Relaxed structures: SrO2

Hydrostatic pressure was applied to SrO2. The atoms and the lattice relaxed at each pressure.

SrO2 (C2/c), relaxed in PBEsol (VASP):
{"group": "C2/c", "cell": {"a": 7.174, "b": 3.824, "c": 7.366, "beta": 118.17}, "sites": [["O", "8f", 0.2383, 0.1574, 0.0833], ["Sr", "4e", 0, 0.1566, 0.25]]}

SrO2 (C2/c), relaxed in SCAN+rVV10 (VASP):
{"group": "C2/c", "cell": {"a": 7.265, "b": 3.774, "c": 7.416, "beta": 119.23}, "sites": [["O", "8f", 0.1007, 0.0821, 0.5825], ["Sr", "4e", 0, 0.4196, 0.25]]}

SrO2 (C2/c), relaxed in vdW-DF (SIESTA):
{"group": "C2/c", "cell": {"a": 7.378, "b": 3.945, "c": 7.589, "beta": 118.05}, "sites": [["O", "8f", 0.241, 0.1525, 0.0847], ["Sr", "4e", 0, 0.1533, 0.25]]}

SrO2 (C2/c), at 2.5 GPa, relaxed in PBEsol (VASP):
{"group": "C2/c", "cell": {"a": 7.164, "b": 3.753, "c": 7.307, "beta": 118.9}, "sites": [["O", "8f", 0.234, 0.1645, 0.0832], ["Sr", "4e", 0, 0.1671, 0.25]]}

SrO2 (C2/c), at 2.5 GPa, relaxed in vdW-DF (SIESTA):
{"group": "C2/c", "cell": {"a": 7.373, "b": 3.86, "c": 7.525, "beta": 119.01}, "sites": [["O", "8f", 0.2361, 0.1602, 0.0847], ["Sr", "4e", 0, 0.1645, 0.25]]}

SrO2 (C2/c), at 5 GPa, relaxed in PBEsol (VASP):
{"group": "C2/c", "cell": {"a": 7.346, "b": 3.476, "c": 6.957, "beta": 118.16}, "sites": [["O", "8f", 0.1139, 0.0157, 0.555], ["Sr", "4e", 0, 0.4963, 0.75]]}

SrO2 (C2/c), at 7.5 GPa, relaxed in PBEsol (VASP):
{"group": "C2/c", "cell": {"a": 7.288, "b": 3.452, "c": 6.903, "beta": 118.13}, "sites": [["O", "8f", 0.1147, 0.0089, 0.5558], ["Sr", "4e", 0, 0.4982, 0.75]]}

SrO2 (C2/c), at 7.5 GPa, relaxed in SCAN+rVV10 (VASP):
{"group": "C2/c", "cell": {"a": 7.326, "b": 3.459, "c": 6.914, "beta": 118.16}, "sites": [["O", "8f", 0.1155, 0.0002, 0.5578], ["Sr", "4e", 0, 0.4999, 0.75]]}

SrO2 (C2/c), at 7.5 GPa, relaxed in vdW-DF (SIESTA):
{"group": "C2/c", "cell": {"a": 7.564, "b": 3.53, "c": 7.061, "beta": 117.7}, "sites": [["O", "8f", 0.1145, 0.0136, 0.5556], ["Sr", "4e", 0, 0.4968, 0.75]]}

SrO2 (C2/c), at 10 GPa, relaxed in PBEsol (VASP):
{"group": "C2/c", "cell": {"a": 7.245, "b": 3.429, "c": 6.857, "beta": 118.24}, "sites": [["O", "8f", 0.1154, 0.0002, 0.5577], ["Sr", "4e", 0, 0.5, 0.75]]}

SrO2 (C2/c), at 10 GPa, relaxed in SCAN+rVV10 (VASP):
{"group": "C2/c", "cell": {"a": 7.277, "b": 3.439, "c": 6.873, "beta": 118.18}, "sites": [["O", "8f", 0.116, 0.0004, 0.5579], ["Sr", "4e", 0, 0.4998, 0.75]]}

SrO2 (C2/c), at 10 GPa, relaxed in vdW-DF (SIESTA):
{"group": "C2/c", "cell": {"a": 7.506, "b": 3.502, "c": 7.003, "beta": 117.78}, "sites": [["O", "8f", 0.1153, 0.0014, 0.5575], ["Sr", "4e", 0, 0.4996, 0.75]]}
